Tetragonal Y2CuGa from first principles

The starting structure is a calculated one from the Alexandria database (agm001123006).

How was it computed?
We optimised the atoms and lattice with plane-wave r2SCAN in our DFT code, keeping the symmetry. We then ran the hybrid HSE06 (our DFT code) on the result. For comparison we relaxed it with PBEsol (our DFT code) and the machine-learned potential MACE-MPA-0.

Computing times, on virtual CPUs of a shared AMD EPYC server
Method | k-points | One run
r2SCAN (our DFT code) | 11×11×5 | 29 s on 1 CPU
r2SCAN (VASP) | 11×11×5 | not given
PBEsol (our DFT code) | 11×11×5 | 18 s on 1 CPU
mBEEF (VASP) | 11×11×5 | not given
r2SCAN+SOC (our DFT code) | 11×11×5 | 53 s on 1 CPU
HSE06 (our DFT code) | 10×10×5 | 42 s on 4 CPUs
MACE-MPA-0 | n/a | under 1 s on 1 CPU
One run is the wall time to compute the 4-atom cell from scratch, at fixed geometry with those k-points, plus any analysis of its bands, orbitals and charges, which differs between methods.

HSE06 tends to make a metal's bands too wide and its moments too large, so a GGA is often nearer to measurement. The density of states is a broadened average over interpolated bands, and can be 20% or more from the value at the Fermi level itself.

Where are the atoms?
data_Y2CuGa
_symmetry_space_group_name_H-M 'P4/mmm'
_symmetry_Int_Tables_number 123
_cell_length_a 3.485
_cell_length_b 3.485
_cell_length_c 7.199
_cell_angle_alpha 90
_cell_angle_beta 90
_cell_angle_gamma 90
loop_
_atom_site_label
_atom_site_fract_x
_atom_site_fract_y
_atom_site_fract_z
Cu1 0.5 0.5 0
Ga1 0.5 0.5 0.5
Y1 0 0 0.2407

What does the calculation predict?
Property | Method and value
Formation energy (eV/atom) | r2SCAN gives −0.464, PBEsol gives −0.430, MACE-MPA-0 gives −0.437
Volume per atom (Å³) | r2SCAN gives 21.85, PBEsol gives 21.09, MACE-MPA-0 gives 22.15
Bulk modulus (GPa) | PBEsol gives 74, MACE-MPA-0 gives 72
Density of states at E_F (states/eV per atom) | r2SCAN gives 0.61, HSE06 gives 0.56, PBEsol gives 0.72
Shear modulus (GPa) | PBEsol gives 38, MACE-MPA-0 gives 38
Debye temperature from elasticity (K) | PBEsol gives 300, MACE-MPA-0 gives 300

It has no band gap in r2SCAN. It has none in HSE06 either.

What is known of its stability?
At 0 K, PBEsol finds no imaginary vibration at the zone centre.